Relaxed structures from a DFT study of interstitial Ta in HfO2 (Pca21)

They can include metastable forms and reference structures, such as a clean host or a free molecule. Learned potentials proposed many of the starting structures, and made any amorphous part.

A periodic cell (Hf32O64Ta, charge +3), relaxed in r2SCAN:
97
Lattice="10.4923 0 0 5.2462 -10.0601 0 5.2462 0 -10.1175" pbc="T T T"
Hf 16.186 -8.93 -10.083
Hf 10.651 -3.826 -10.113
Hf 13.362 -1.21 -10.102
Hf 10.618 -8.84 -10.045
Ta 13.5 -8.819 -10.021
Hf 7.954 -1.522 -9.788
O 9.551 -0.1 -9.023
O 9.263 -4.837 -8.85
O 12.257 -9.988 -8.769
O 19.94 -9.955 -8.812
O 11.899 -5.213 -8.843
O 17.114 -5.191 -8.831
O 14.527 -4.911 -8.842
O 12.128 -0.146 -8.809
O 13.757 -7.448 -8.513
O 6.181 -2.62 -8.528
O 8.572 -7.222 -8.352
O 16.477 -7.895 -8.297
O 11.266 -2.848 -8.341
O 13.923 -2.274 -8.318
O 11.196 -7.839 -8.236
O 8.687 -2.323 -8.121
Hf 10.282 -6.193 -7.577
Hf 15.568 -6.239 -7.6
Hf 12.935 -3.879 -7.556
Hf 18.251 -8.854 -7.5
Hf 7.683 -3.955 -7.521
Hf 5.062 -1.229 -7.492
Hf 10.394 -1.241 -7.537
Hf 12.886 -8.702 -7.117
O 14.27 -9.984 -6.365
O 9.021 -9.949 -6.291
O 6.39 -5.276 -6.314
O 11.68 -5.257 -6.304
O 9.043 -4.871 -6.292
O 14.323 -4.9 -6.313
O 11.673 -0.199 -6.307
O 6.381 -0.124 -6.274
O 14.736 -7.412 -6.027
O 17.551 -7.893 -5.756
O 9.674 -7.28 -5.846
O 7.085 -2.875 -5.805
O 12.367 -2.907 -5.797
O 4.491 -2.246 -5.8
O 9.776 -2.199 -5.699
O 12.237 -7.825 -5.498
Hf 15.821 -8.937 -5.114
Hf 13.235 -1.258 -5.052
Hf 10.522 -8.901 -4.951
Hf 8.012 -6.226 -5.033
Hf 13.266 -6.142 -4.971
Hf 5.386 -3.893 -5.013
Hf 10.623 -3.888 -5.014
Hf 8.001 -1.236 -5.028
O 9.17 -9.952 -3.812
O 14.467 -9.884 -3.819
O 11.864 -5.256 -3.757
O 6.641 -5.226 -3.783
O 9.251 -4.883 -3.777
O 14.52 -4.887 -3.78
O 11.795 -0.271 -3.816
O 6.59 -0.226 -3.783
O 5.898 -7.889 -3.385
O 8.602 -7.267 -3.335
O 13.836 -7.223 -3.252
O 3.332 -2.236 -3.283
O 11.186 -2.884 -3.239
O 5.943 -2.849 -3.247
O 8.584 -2.165 -3.231
O 11.135 -7.959 -3.139
Hf 7.597 -8.921 -2.775
Hf 12.945 -8.928 -2.557
Hf 5.079 -6.24 -2.486
Hf 10.304 -6.246 -2.506
Hf 12.929 -3.883 -2.532
Hf 7.666 -3.833 -2.542
Hf 5.035 -1.187 -2.493
Hf 10.3 -1.191 -2.527
O 9.153 -9.673 -1.422
O 14.387 -9.861 -1.258
O 6.436 -5.135 -1.275
O 3.823 -4.851 -1.271
O 9.103 -4.789 -1.286
O 11.665 -5.287 -1.235
O 6.539 -0.28 -1.249
O 1.388 -0.041 -1.144
O 7.081 -7.632 -1.013
O 12.486 -7.871 -0.776
O 12.384 -2.956 -0.785
O 4.556 -7.167 -0.681
O 7.182 -2.867 -0.7
O 4.453 -2.17 -0.71
O 9.839 -2.166 -0.746
O 9.684 -7.257 -0.631
Hf 8 -5.979 -0.065
Hf 13.288 -6.178 -0.003
Hf 10.67 -3.877 -0.025

A periodic cell (Hf32O64Ta, charge +3, atomic moments summing to 1.7 μB), relaxed in r2SCAN:
97
Lattice="10.4923 0 0 5.2462 -10.0601 0 5.2462 0 -10.1175" pbc="T T T"
Hf 10.585 -8.869 -10.092
Hf 10.666 -3.833 -10.116
Hf 8.067 -1.396 -10.053
Hf 13.369 -1.224 -10.102
Hf 16.359 -8.884 -10.042
Ta 13.707 -8.636 -9.812
O 14.894 -10.055 -8.961
O 12.272 -9.985 -8.948
O 9.292 -4.82 -8.85
O 14.534 -4.823 -8.866
O 19.988 -9.959 -8.794
O 11.904 -5.176 -8.845
O 17.156 -5.179 -8.844
O 12.204 -0.092 -8.814
O 8.613 -7.217 -8.371
O 13.798 -7.23 -8.367
O 6.049 -2.742 -8.412
O 11.202 -7.841 -8.27
O 16.534 -7.837 -8.27
O 11.242 -2.821 -8.347
O 8.623 -2.224 -8.294
O 13.859 -2.225 -8.289
Hf 10.297 -6.188 -7.577
Hf 15.59 -6.179 -7.591
Hf 7.7 -3.874 -7.561
Hf 18.292 -8.823 -7.461
Hf 12.926 -3.848 -7.544
Hf 5.038 -1.276 -7.477
Hf 10.377 -1.234 -7.51
Hf 12.796 -8.781 -7.227
O 14.267 -9.92 -6.35
O 6.434 -5.233 -6.32
O 11.689 -5.23 -6.313
O 9.054 -4.853 -6.31
O 14.333 -4.847 -6.334
O 11.668 -0.166 -6.32
O 6.364 -0.143 -6.31
O 9.031 -9.931 -6.247
O 14.903 -7.275 -5.905
O 9.694 -7.257 -5.835
O 12.349 -2.862 -5.795
O 7.094 -2.835 -5.816
O 4.475 -2.226 -5.751
O 9.741 -2.204 -5.761
O 7.111 -7.883 -5.719
O 12.28 -7.834 -5.552
Hf 15.845 -8.887 -5.095
Hf 10.543 -8.882 -4.957
Hf 8.02 -6.2 -5.027
Hf 13.285 -6.15 -5.022
Hf 5.402 -3.882 -5.037
Hf 10.624 -3.879 -5.032
Hf 8.009 -1.204 -5.035
Hf 13.229 -1.223 -5.023
O 14.489 -9.864 -3.808
O 6.633 -5.205 -3.793
O 11.863 -5.245 -3.783
O 9.256 -4.864 -3.791
O 14.502 -4.845 -3.802
O 6.603 -0.204 -3.806
O 11.831 -0.22 -3.827
O 9.199 -9.893 -3.746
O 5.921 -7.878 -3.306
O 8.58 -7.228 -3.264
O 13.837 -7.197 -3.272
O 11.187 -2.857 -3.26
O 5.946 -2.835 -3.26
O 8.568 -2.153 -3.258
O 11.142 -7.939 -3.152
O 3.319 -2.19 -3.242
Hf 7.605 -8.914 -2.669
Hf 12.963 -8.901 -2.586
Hf 12.924 -3.877 -2.558
Hf 7.682 -3.812 -2.566
Hf 5.065 -6.208 -2.522
Hf 10.319 -6.221 -2.514
Hf 5.066 -1.178 -2.518
Hf 10.32 -1.157 -2.524
O 8.956 -9.87 -1.256
O 6.465 -5.16 -1.286
O 11.697 -5.242 -1.255
O 3.845 -4.814 -1.281
O 9.127 -4.758 -1.31
O 6.514 -0.245 -1.265
O 1.148 -0.086 -1.285
O 14.311 -9.843 -1.239
O 12.53 -7.806 -0.818
O 7.128 -7.715 -0.817
O 12.399 -2.905 -0.782
O 4.58 -7.156 -0.719
O 7.202 -2.882 -0.706
O 4.548 -2.182 -0.749
O 9.829 -2.159 -0.738
O 9.741 -7.213 -0.63
Hf 8.019 -5.88 -0.057
Hf 13.324 -6.134 -0.005
Hf 10.689 -3.844 -0.018

A periodic cell (Hf32O64Ta, charge +1), relaxed in r2SCAN:
97
Lattice="10.4923 0 0 5.2462 -10.0601 0 5.2462 0 -10.1175" pbc="T T T"
Hf 16.032 -8.926 -10.09
Hf 10.532 -8.812 -10.074
Hf 10.648 -3.834 -10.072
Hf 15.918 -3.837 -10.11
Hf 13.32 -1.183 -10.091
Ta 13.253 -8.72 -9.968
Hf 8.098 -1.334 -10.023
O 14.62 -9.948 -8.798
O 19.821 -9.889 -8.801
O 11.898 -5.178 -8.828
O 17.136 -5.204 -8.834
O 9.277 -4.859 -8.846
O 14.527 -4.816 -8.846
O 11.977 -0.179 -8.826
O 6.787 -0.119 -8.792
O 11.295 -7.815 -8.387
O 13.841 -7.263 -8.427
O 8.624 -7.246 -8.362
O 16.491 -7.864 -8.329
O 6.021 -2.801 -8.341
O 11.241 -2.84 -8.289
O 8.653 -2.266 -8.283
O 13.861 -2.18 -8.28
Hf 18.227 -8.878 -7.554
Hf 10.332 -6.202 -7.587
Hf 15.561 -6.214 -7.605
Hf 7.695 -3.893 -7.553
Hf 12.961 -3.837 -7.544
Hf 5.092 -1.18 -7.544
Hf 10.363 -1.21 -7.521
Hf 12.96 -8.895 -7.33
O 14.327 -9.959 -6.252
O 9.069 -9.889 -6.284
O 6.433 -5.235 -6.316
O 11.705 -5.218 -6.311
O 9.08 -4.854 -6.319
O 14.337 -4.862 -6.312
O 6.427 -0.164 -6.261
O 11.714 -0.199 -6.304
O 14.938 -7.3 -5.911
O 7.144 -7.878 -5.806
O 9.763 -7.232 -5.846
O 7.172 -2.868 -5.773
O 12.422 -2.866 -5.757
O 4.549 -2.195 -5.782
O 12.341 -7.837 -5.69
O 9.793 -2.205 -5.74
Hf 15.897 -8.905 -5.086
Hf 8.037 -6.198 -5.072
Hf 10.615 -8.867 -4.997
Hf 13.306 -6.18 -5.019
Hf 5.424 -3.87 -5.033
Hf 10.674 -3.871 -5.028
Hf 8.045 -1.222 -4.972
Hf 13.298 -1.197 -5.032
O 9.274 -9.888 -3.762
O 14.552 -9.871 -3.762
O 6.698 -5.2 -3.781
O 11.919 -5.224 -3.774
O 14.575 -4.872 -3.775
O 9.295 -4.84 -3.79
O 6.668 -0.171 -3.769
O 11.896 -0.212 -3.775
O 5.954 -7.849 -3.418
O 8.637 -7.218 -3.366
O 13.857 -7.212 -3.269
O 6.002 -2.804 -3.279
O 3.368 -2.206 -3.258
O 11.196 -7.887 -3.216
O 11.21 -2.845 -3.234
O 8.627 -2.146 -3.194
Hf 7.66 -8.823 -2.636
Hf 12.964 -8.878 -2.529
Hf 5.126 -6.242 -2.472
Hf 10.304 -6.21 -2.522
Hf 12.955 -3.866 -2.531
Hf 7.694 -3.818 -2.529
Hf 5.095 -1.165 -2.509
Hf 10.365 -1.146 -2.49
O 6.405 -5.051 -1.277
O 3.799 -4.832 -1.253
O 9.106 -4.789 -1.283
O 6.511 -0.226 -1.253
O 6.555 -10.043 -1.187
O 9.125 -9.904 -1.212
O 14.336 -9.863 -1.247
O 11.665 -5.24 -1.239
O 6.887 -7.479 -1.103
O 12.371 -7.85 -0.763
O 9.586 -7.3 -0.773
O 4.425 -7.178 -0.752
O 1.9 -2.875 -0.761
O 7.211 -2.845 -0.681
O 4.564 -2.206 -0.744
O 9.851 -2.119 -0.686
Hf 13.254 -6.175 -0.004
Hf 7.989 -5.999 -0.029

A periodic cell (Hf32O64Ta, charge -1), relaxed in r2SCAN:
97
Lattice="10.4923 0 0 5.2462 -10.0601 0 5.2462 0 -10.1175" pbc="T T T"
Hf 18.557 -6.165 -10.11
Hf 13.209 -6.059 -10.081
Hf 10.647 -3.832 -10.098
Hf 8.052 -1.333 -10.084
Hf 16.197 -8.833 -10.002
Hf 10.916 -8.747 -9.988
Ta 13.586 -8.654 -9.934
O 9.602 -0.046 -9
O 19.974 -9.912 -8.886
O 11.839 -5.231 -8.79
O 17.12 -5.204 -8.84
O 9.251 -4.794 -8.841
O 14.511 -4.778 -8.836
O 6.947 -0.07 -8.824
O 12.15 -0.111 -8.821
O 6.018 -2.779 -8.394
O 13.867 -7.193 -8.284
O 8.556 -7.139 -8.286
O 11.253 -2.837 -8.331
O 8.627 -2.24 -8.281
O 13.86 -2.173 -8.268
O 16.511 -7.853 -8.229
O 11.04 -7.913 -7.971
Hf 15.56 -6.165 -7.579
Hf 7.677 -3.863 -7.575
Hf 12.948 -3.842 -7.56
Hf 5.091 -1.189 -7.565
Hf 10.373 -1.214 -7.553
Hf 18.305 -8.842 -7.536
Hf 10.274 -6.138 -7.52
Hf 12.814 -8.768 -7.351
O 14.311 -9.901 -6.398
O 11.723 -0.19 -6.35
O 9.086 -9.885 -6.312
O 6.435 -5.215 -6.292
O 11.701 -5.206 -6.279
O 9.054 -4.816 -6.3
O 14.329 -4.829 -6.305
O 6.406 -0.172 -6.267
O 7.172 -7.9 -5.764
O 14.988 -7.221 -5.827
O 12.385 -2.853 -5.79
O 7.13 -2.839 -5.803
O 4.527 -2.199 -5.798
O 9.777 -2.176 -5.754
O 9.756 -7.165 -5.733
O 12.382 -7.861 -5.511
Hf 15.879 -8.902 -5.142
Hf 8.019 -1.167 -5.065
Hf 13.281 -1.195 -5.068
Hf 10.607 -8.854 -4.993
Hf 8.023 -6.203 -5.026
Hf 13.325 -6.172 -4.982
Hf 5.412 -3.853 -5.012
Hf 10.649 -3.853 -5.008
O 14.491 -9.855 -3.866
O 11.841 -0.246 -3.851
O 9.256 -9.91 -3.825
O 11.908 -5.224 -3.771
O 9.277 -4.855 -3.787
O 14.573 -4.881 -3.766
O 6.628 -0.211 -3.782
O 6.684 -5.211 -3.748
O 16.376 -7.897 -3.415
O 8.613 -7.259 -3.336
O 5.95 -2.836 -3.258
O 3.329 -2.231 -3.314
O 8.556 -2.174 -3.292
O 11.151 -7.928 -3.162
O 13.842 -7.184 -3.179
O 11.183 -2.87 -3.236
Hf 7.609 -8.907 -2.65
Hf 12.943 -8.899 -2.56
Hf 10.28 -6.229 -2.509
Hf 12.946 -3.88 -2.531
Hf 7.694 -3.815 -2.503
Hf 5.053 -1.166 -2.523
Hf 10.291 -1.141 -2.542
Hf 5.143 -6.276 -2.446
O 8.871 -10.033 -1.382
O 14.225 -9.941 -1.357
O 11.685 -5.259 -1.254
O 6.407 -5.074 -1.253
O 3.815 -4.853 -1.264
O 9.099 -4.817 -1.292
O 1.085 -0.169 -1.284
O 7.068 -7.55 -1.217
O 6.405 -0.191 -1.249
O 12.521 -7.837 -0.762
O 12.382 -2.919 -0.769
O 4.524 -2.243 -0.787
O 9.791 -2.203 -0.753
O 9.76 -7.232 -0.711
O 7.179 -2.818 -0.701
O 4.602 -7.14 -0.607
Hf 10.649 -3.871 -0.036
Hf 8.114 -1.158 -0.004

A periodic cell (Hf32O64Ta, charge +5), relaxed in r2SCAN:
97
Lattice="10.4923 0 0 5.2462 -10.0601 0 5.2462 0 -10.1175" pbc="T T T"
Hf 10.667 -8.859 -10.066
Hf 13.126 -5.92 -10.099
Ta 14.025 -8.744 -9.966
Hf 7.895 -1.507 -10.009
Hf 13.526 -1.287 -10.014
Hf 16.866 -8.829 -9.848
O 15.205 -9.911 -9.014
O 12.595 -9.756 -9.02
O 14.52 -4.909 -8.855
O 15.178 -0.219 -8.93
O 11.866 -5.123 -8.796
O 17.164 -5.14 -8.82
O 9.299 -4.773 -8.821
O 17.933 -9.974 -8.718
O 6.226 -2.613 -8.628
O 8.633 -7.253 -8.468
O 13.835 -7.335 -8.543
O 11.326 -2.69 -8.425
O 11.241 -7.8 -8.256
O 14.009 -2.356 -8.299
O 8.681 -2.169 -8.284
O 16.604 -7.758 -8.125
Hf 10.258 -6.191 -7.577
Hf 7.709 -3.846 -7.555
Hf 15.571 -6.144 -7.547
Hf 12.902 -3.828 -7.511
Hf 5.151 -1.392 -7.381
Hf 10.384 -1.261 -7.42
Hf 12.888 -8.61 -7.158
Hf 18.359 -8.601 -7.146
O 14.246 -9.949 -6.38
O 6.409 -0.06 -6.37
O 9.056 -10.01 -6.281
O 6.392 -5.182 -6.282
O 11.62 -5.201 -6.294
O 9.002 -4.875 -6.272
O 14.283 -4.874 -6.306
O 11.643 -0.051 -6.329
O 14.645 -7.4 -6.07
O 9.439 -7.418 -5.99
O 6.899 -2.699 -5.99
O 12.213 -2.76 -5.89
O 9.634 -2.249 -5.793
O 4.365 -2.297 -5.71
O 12.101 -7.73 -5.594
O 6.936 -7.769 -5.544
Hf 15.746 -8.886 -5.069
Hf 7.946 -1.194 -5.071
Hf 10.515 -8.939 -4.982
Hf 13.225 -6.137 -4.986
Hf 5.354 -3.872 -4.964
Hf 10.573 -3.877 -5.012
Hf 13.194 -1.223 -5.017
Hf 7.983 -6.139 -4.92
O 11.749 -0.224 -3.85
O 14.409 -9.885 -3.826
O 11.82 -5.248 -3.771
O 14.46 -4.859 -3.789
O 6.534 -0.235 -3.826
O 9.144 -9.88 -3.749
O 6.612 -5.182 -3.735
O 9.253 -4.879 -3.748
O 13.839 -7.242 -3.35
O 11.182 -2.836 -3.325
O 3.298 -2.193 -3.263
O 8.528 -2.196 -3.344
O 5.846 -7.902 -3.227
O 11.133 -7.949 -3.224
O 8.567 -7.243 -3.232
O 5.921 -2.835 -3.22
Hf 7.526 -8.934 -2.695
Hf 12.925 -8.934 -2.604
Hf 12.892 -3.866 -2.582
Hf 10.344 -6.266 -2.513
Hf 5.032 -6.206 -2.49
Hf 7.689 -3.797 -2.492
Hf 5.021 -1.169 -2.477
Hf 10.267 -1.167 -2.544
O 8.775 -10.009 -1.288
O 9.072 -4.939 -1.26
O 3.834 -4.774 -1.286
O 1.073 -0.12 -1.281
O 14.261 -9.87 -1.226
O 11.669 -5.261 -1.245
O 6.423 -5.154 -1.237
O 6.43 -0.148 -1.222
O 12.624 -7.689 -0.937
O 12.322 -2.942 -0.87
O 9.771 -2.304 -0.876
O 7.275 -7.795 -0.769
O 9.974 -7.488 -0.655
O 4.636 -7.12 -0.692
O 7.185 -2.843 -0.71
O 4.436 -2.163 -0.719
Hf 13.368 -6.054 -0.011
Hf 10.656 -3.914 -0.034
Hf 5.414 -3.754 0

A periodic cell (Hf32O64Ta, atomic moments summing to 0.8 μB), relaxed in r2SCAN:
97
Lattice="10.4923 0 0 5.2462 -10.0601 0 5.2462 0 -10.1175" pbc="T T T"
Hf 16.122 -8.912 -10.069
Hf 10.667 -8.835 -10.069
Hf 18.522 -6.176 -10.114
Hf 10.645 -3.835 -10.084
Hf 8.086 -1.327 -10.062
Hf 13.342 -1.175 -10.109
Ta 13.492 -8.637 -9.933
O 14.731 -10.01 -8.862
O 6.868 -0.071 -8.851
O 19.882 -9.893 -8.825
O 11.87 -5.197 -8.822
O 17.127 -5.199 -8.839
O 9.264 -4.832 -8.843
O 14.523 -4.792 -8.843
O 12.058 -0.166 -8.82
O 6.015 -2.787 -8.361
O 16.485 -7.861 -8.304
O 8.574 -7.193 -8.317
O 13.799 -7.201 -8.334
O 11.239 -2.842 -8.307
O 8.633 -2.249 -8.29
O 13.854 -2.177 -8.276
O 11.167 -7.856 -8.24
Hf 10.303 -6.181 -7.565
Hf 15.554 -6.199 -7.596
Hf 7.688 -3.879 -7.566
Hf 12.948 -3.84 -7.555
Hf 18.247 -8.863 -7.549
Hf 5.08 -1.196 -7.543
Hf 10.367 -1.213 -7.532
Hf 12.885 -8.856 -7.332
O 9.064 -9.886 -6.296
O 14.313 -9.93 -6.299
O 6.427 -5.227 -6.312
O 11.699 -5.213 -6.302
O 9.06 -4.84 -6.307
O 14.327 -4.845 -6.31
O 6.402 -0.168 -6.275
O 11.709 -0.19 -6.32
O 14.964 -7.259 -5.866
O 7.145 -7.882 -5.792
O 9.754 -7.209 -5.798
O 7.148 -2.854 -5.787
O 12.399 -2.857 -5.775
O 4.531 -2.199 -5.789
O 9.781 -2.197 -5.744
O 12.343 -7.841 -5.618
Hf 15.889 -8.899 -5.097
Hf 10.607 -8.863 -4.99
Hf 8.029 -6.206 -5.049
Hf 13.31 -6.179 -5.01
Hf 5.415 -3.869 -5.028
Hf 10.659 -3.869 -5.023
Hf 8.031 -1.202 -5.01
Hf 13.283 -1.191 -5.042
O 9.27 -9.903 -3.792
O 14.526 -9.868 -3.793
O 6.686 -5.208 -3.773
O 11.912 -5.226 -3.776
O 14.569 -4.875 -3.773
O 9.284 -4.85 -3.788
O 6.652 -0.185 -3.784
O 11.875 -0.225 -3.809
O 5.923 -7.872 -3.397
O 8.621 -7.236 -3.333
O 5.978 -2.823 -3.275
O 3.35 -2.217 -3.279
O 11.182 -7.909 -3.188
O 13.848 -7.201 -3.234
O 11.198 -2.861 -3.239
O 8.586 -2.154 -3.231
Hf 7.642 -8.865 -2.607
Hf 12.966 -8.891 -2.538
Hf 5.124 -6.252 -2.466
Hf 10.298 -6.221 -2.512
Hf 12.951 -3.875 -2.531
Hf 7.692 -3.816 -2.522
Hf 5.079 -1.169 -2.52
Hf 10.346 -1.148 -2.516
O 9.057 -9.947 -1.286
O 14.339 -9.85 -1.258
O 6.407 -5.067 -1.274
O 3.807 -4.843 -1.258
O 9.11 -4.788 -1.29
O 6.513 -0.238 -1.267
O 1.191 -0.114 -1.267
O 11.679 -5.242 -1.248
O 6.966 -7.526 -1.111
O 12.452 -7.846 -0.77
O 12.39 -2.888 -0.767
O 4.559 -2.219 -0.764
O 4.51 -7.165 -0.679
O 9.699 -7.242 -0.732
O 7.203 -2.844 -0.684
O 9.825 -2.15 -0.714
Hf 7.984 -6.004 -0.013
Hf 10.668 -3.847 -0.012

A periodic cell (Hf32O64Ta, charge +2, atomic moments summing to 0.8 μB), relaxed in r2SCAN:
97
Lattice="10.4923 0 0 5.2462 -10.0601 0 5.2462 0 -10.1175" pbc="T T T"
Hf 16.131 -8.916 -10.096
Hf 10.491 -8.821 -10.069
Hf 10.655 -3.829 -10.084
Hf 15.927 -3.841 -10.107
Hf 13.326 -1.206 -10.089
Ta 13.302 -8.704 -9.952
Hf 8.101 -1.323 -10.03
O 14.679 -9.931 -8.848
O 19.844 -9.909 -8.794
O 11.903 -5.174 -8.829
O 17.152 -5.194 -8.836
O 9.285 -4.851 -8.847
O 14.537 -4.833 -8.843
O 12.017 -0.162 -8.828
O 6.836 -0.069 -8.789
O 11.273 -7.809 -8.393
O 8.636 -7.254 -8.381
O 13.811 -7.288 -8.401
O 16.509 -7.854 -8.326
O 6.026 -2.79 -8.349
O 11.246 -2.829 -8.303
O 8.649 -2.243 -8.288
O 13.867 -2.192 -8.282
Hf 10.328 -6.194 -7.586
Hf 15.573 -6.212 -7.6
Hf 7.703 -3.881 -7.558
Hf 18.238 -8.869 -7.533
Hf 12.956 -3.84 -7.544
Hf 5.09 -1.198 -7.524
Hf 10.364 -1.209 -7.531
Hf 12.932 -8.853 -7.27
O 14.305 -9.959 -6.274
O 9.057 -9.899 -6.276
O 6.433 -5.241 -6.32
O 11.703 -5.224 -6.307
O 9.074 -4.854 -6.318
O 14.338 -4.862 -6.313
O 6.408 -0.152 -6.257
O 11.699 -0.195 -6.308
O 14.909 -7.311 -5.922
O 9.742 -7.241 -5.851
O 7.133 -7.883 -5.788
O 7.154 -2.865 -5.783
O 12.409 -2.874 -5.76
O 4.534 -2.201 -5.777
O 9.783 -2.205 -5.75
O 12.312 -7.83 -5.654
Hf 15.874 -8.906 -5.094
Hf 8.035 -6.197 -5.067
Hf 10.588 -8.87 -4.98
Hf 13.297 -6.163 -5.014
Hf 5.421 -3.874 -5.039
Hf 10.658 -3.872 -5.032
Hf 8.034 -1.229 -4.981
Hf 13.283 -1.212 -5.035
O 9.247 -9.895 -3.762
O 14.535 -9.873 -3.769
O 6.68 -5.206 -3.784
O 11.899 -5.231 -3.767
O 14.555 -4.862 -3.783
O 9.284 -4.849 -3.789
O 6.651 -0.178 -3.775
O 11.872 -0.224 -3.785
O 5.941 -7.851 -3.413
O 8.632 -7.226 -3.347
O 13.853 -7.208 -3.272
O 5.995 -2.813 -3.277
O 3.357 -2.201 -3.251
O 11.183 -7.903 -3.189
O 11.203 -2.85 -3.239
O 8.618 -2.153 -3.202
Hf 7.634 -8.847 -2.698
Hf 12.967 -8.885 -2.551
Hf 5.114 -6.217 -2.499
Hf 10.314 -6.206 -2.52
Hf 12.944 -3.862 -2.528
Hf 7.693 -3.831 -2.529
Hf 5.094 -1.175 -2.519
Hf 10.346 -1.162 -2.494
O 6.417 -5.081 -1.273
O 3.813 -4.821 -1.259
O 9.113 -4.807 -1.283
O 6.516 -0.233 -1.258
O 6.542 -10.024 -1.177
O 14.331 -9.86 -1.241
O 9.103 -9.841 -1.238
O 11.674 -5.243 -1.236
O 6.968 -7.53 -1.091
O 12.426 -7.849 -0.766
O 4.477 -7.168 -0.753
O 1.899 -2.865 -0.765
O 9.633 -7.314 -0.688
O 7.212 -2.859 -0.688
O 4.571 -2.179 -0.741
O 9.848 -2.127 -0.694
Hf 13.277 -6.156 -0.002
Hf 7.999 -5.999 -0.017

A periodic cell (Hf32O64Ta, charge +4, atomic moments summing to 0.9 μB), relaxed in r2SCAN:
97
Lattice="10.4923 0 0 5.2462 -10.0601 0 5.2462 0 -10.1175" pbc="T T T"
Hf 10.682 -8.853 -10.073
Hf 7.972 -1.498 -9.959
Hf 13.49 -1.243 -10.04
Hf 16.69 -8.85 -9.878
Ta 14.014 -8.72 -9.944
O 15.137 -10.057 -8.962
O 12.576 -9.796 -8.997
O 14.532 -4.887 -8.864
O 15.126 -0.171 -8.917
O 11.898 -5.168 -8.83
O 17.158 -5.158 -8.833
O 9.302 -4.794 -8.835
O 17.859 -9.97 -8.748
O 6.205 -2.63 -8.586
O 13.826 -7.338 -8.504
O 8.636 -7.238 -8.457
O 11.306 -2.748 -8.403
O 13.968 -2.325 -8.299
O 11.232 -7.828 -8.236
O 8.677 -2.237 -8.246
O 16.582 -7.775 -8.143
Hf 10.274 -6.196 -7.592
Hf 15.562 -6.155 -7.567
Hf 7.698 -3.888 -7.549
Hf 12.907 -3.848 -7.54
Hf 5.123 -1.373 -7.407
Hf 10.381 -1.281 -7.425
Hf 12.882 -8.634 -7.154
Hf 18.349 -8.624 -7.209
O 14.242 -9.959 -6.361
O 6.397 -0.078 -6.357
O 9.044 -10.003 -6.281
O 6.389 -5.207 -6.297
O 11.636 -5.22 -6.304
O 9.019 -4.881 -6.285
O 14.292 -4.874 -6.314
O 11.647 -0.083 -6.326
O 9.468 -7.411 -5.984
O 14.67 -7.395 -6.047
O 12.246 -2.793 -5.875
O 6.945 -2.745 -5.942
O 4.388 -2.281 -5.713
O 9.656 -2.241 -5.746
O 12.13 -7.757 -5.566
O 17.447 -7.791 -5.582
Hf 15.759 -8.897 -5.08
Hf 7.95 -1.201 -5.055
Hf 10.508 -8.927 -4.977
Hf 13.233 -6.135 -4.987
Hf 5.359 -3.876 -4.984
Hf 10.592 -3.882 -5.011
Hf 13.194 -1.229 -5.022
Hf 7.989 -6.154 -4.946
O 14.415 -9.87 -3.82
O 6.61 -5.182 -3.761
O 11.833 -5.236 -3.776
O 9.246 -4.873 -3.767
O 14.467 -4.854 -3.794
O 6.535 -0.225 -3.818
O 11.762 -0.22 -3.848
O 9.145 -9.879 -3.75
O 5.854 -7.895 -3.255
O 8.559 -7.233 -3.254
O 13.828 -7.222 -3.322
O 11.18 -2.838 -3.304
O 3.3 -2.186 -3.259
O 8.527 -2.168 -3.306
O 11.116 -7.944 -3.2
O 5.914 -2.831 -3.233
Hf 7.535 -8.924 -2.681
Hf 12.926 -8.92 -2.587
Hf 12.901 -3.859 -2.569
Hf 5.039 -6.208 -2.498
Hf 10.323 -6.25 -2.496
Hf 7.678 -3.786 -2.515
Hf 5.026 -1.169 -2.478
Hf 10.278 -1.151 -2.535
O 8.815 -9.981 -1.285
O 6.451 -5.164 -1.263
O 11.685 -5.227 -1.26
O 3.844 -4.789 -1.288
O 9.091 -4.813 -1.288
O 1.091 -0.1 -1.291
O 14.283 -9.845 -1.234
O 6.471 -0.193 -1.228
O 12.575 -7.713 -0.912
O 7.252 -7.777 -0.795
O 12.357 -2.913 -0.843
O 9.797 -2.243 -0.837
O 9.835 -7.233 -0.656
O 4.626 -7.13 -0.703
O 7.186 -2.845 -0.71
O 4.468 -2.18 -0.72
Hf 13.356 -6.087 -0.02
Hf 7.965 -5.932 -0.049
Hf 10.671 -3.877 -0.038
Hf 5.433 -3.791 -0.003
